Computed properties of BiN9 (R-3)

This crystal was derived from SbN9 (R-3) by replacing Sb by Bi.

How was it computed?
VASP relaxed the cell in HSE06+D3, with PBE PAW potentials (N, Bi_d), a 520 eV cutoff, Gaussian smearing of 0.02 eV, 25% exact exchange screened at 0.2 1/Å, and energies, forces and stresses corrected to twice the k-points along each axis by r2SCAN's change. A copy was also relaxed with r2SCAN+D3(BJ) (VASP).

Computing times, on virtual CPUs of a shared Intel Xeon server
Method | k-points | One run
HSE06+D3 (VASP) | 2×2×2 | 4.7 min on 6 CPUs
r2SCAN+D3(BJ) (VASP) | 4×4×4 | 3.6 min on 2 CPUs
r2SCAN+rVV10 (VASP) | 4×4×4 | 9.6 min on 2 CPUs
MVS (VASP) | 4×4×4 | 4.9 min on 2 CPUs
DSH (VASP) | 2×2×2 | 2.9 min on 6 CPUs
HSE06+BSE (VASP) | 4×4×4 | 17 min on 16 CPUs
One run is the wall time to compute the 20-atom cell from scratch, at fixed geometry with those k-points, plus any analysis of its bands, orbitals and charges, which differs between methods. One run of DSH (VASP) leaves out the run for its permittivity. Semilocal runs correct the energies, forces and stresses of HSE06+D3 (VASP) for a coarse k-mesh, and a single run's time leaves them out. The time of a method with +BSE in its name includes its semilocal bands and screening, but not the run whose gap it borrows.

Spin-orbit coupling is left out of the properties listed below, though the crystal holds Bi. HSE06+D3 (VASP): In tests on layered crystals, this functional mostly had a layer's own lattice within 1%, but put the layers 2 to 3% too far apart. The HSE06+D3 k-mesh is coarse, which can put its gap about 0.05 eV off.

Where are the atoms?
data_BiN9
_symmetry_space_group_name_H-M 'R-3'
_symmetry_Int_Tables_number 148
_cell_length_a 7.151
_cell_length_b 7.151
_cell_length_c 19.824
_cell_angle_alpha 90
_cell_angle_beta 90
_cell_angle_gamma 120
loop_
_atom_site_label
_atom_site_fract_x
_atom_site_fract_y
_atom_site_fract_z
N1 0.0021 0.2529 0.1246
N2 0.1484 0.3277 0.084
N3 0.2862 0.3979 0.0461
Bi1 0 0 0.1962

What is known of its stability?
In r2SCAN+D3(BJ) it is unstable against its elements.

What does the calculation predict?
Band gap (eV): HSE06+D3 gives 3.76, r2SCAN+D3(BJ) gives 2.87
Formation energy (eV/atom): r2SCAN+D3(BJ) gives 0.504
Volume per atom (Å³): HSE06+D3 gives 14.63, r2SCAN+D3(BJ) gives 13.66
Harmonic-mean electron mass (m_e): HSE06+D3 gives 1.495, r2SCAN+D3(BJ) gives 1.212

In HSE06+D3 the valence edge is mainly N p; the conduction edge is mainly N p and Bi p. Local-orbital LDA in the program GPAW disagrees on the harmonic-mean electron mass, giving 2.827 m_e. The machine-learned potential MACE-MPA-0+D3(BJ) has no result, as it relaxes the parent to another structure. Excitons were added by the Bethe-Salpeter equation (HSE06+BSE, in VASP), on r2SCAN bands moved rigidly to the gap of HSE06+D3. In tests, such excitons' binding energies lay 10 to 90% above those of published calculations. The ions are held still. In a polar crystal their screening weakens the real binding, at times severalfold if it is well under 1 eV. HSE06's gap is often 1 to 3 eV too narrow in a wide-gap crystal, and about 1 eV in a thin film, which puts the excitons too low by as much, and an index up to 15% too high. In HSE06+BSE, the lowest direct exciton's binding energy is 1.38 eV and the lowest bright exciton's energy is 3.08 eV. The binding energy counts from the smallest direct gap, and that exciton is dark or weak.